Relaxed structures: K5AuBi2

In K5AuBi2, every Bi atom was replaced by P or As. Each began in the structure of K5AuBi2, and the atoms and the lattice relaxed within its symmetry.

K5AuBi2 (R-3m), relaxed in PBEsol (VASP):
{"group": "R-3m", "cell": {"a": 5.99, "c": 29.109}, "sites": [["Au", "3b", 0, 0, 0.5], ["Bi", "6c", 0, 0, 0.4066], ["K", "3a", 0, 0, 0], ["K", "6c", 0, 0, 0.1329], ["K", "6c", 0, 0, 0.2818]]}

K5AuP2 (R-3m), relaxed in r2SCAN (VASP):
{"group": "R-3m", "cell": {"a": 5.605, "c": 26.473}, "sites": [["Au", "3b", 0, 0, 0.5], ["K", "3a", 0, 0, 0], ["K", "6c", 0, 0, 0.1311], ["K", "6c", 0, 0, 0.2833], ["P", "6c", 0, 0, 0.4095]]}

K5AuAs2 (R-3m), relaxed in r2SCAN (VASP):
{"group": "R-3m", "cell": {"a": 5.696, "c": 27.211}, "sites": [["As", "6c", 0, 0, 0.4083], ["Au", "3b", 0, 0, 0.5], ["K", "3a", 0, 0, 0], ["K", "6c", 0, 0, 0.1315], ["K", "6c", 0, 0, 0.283]]}
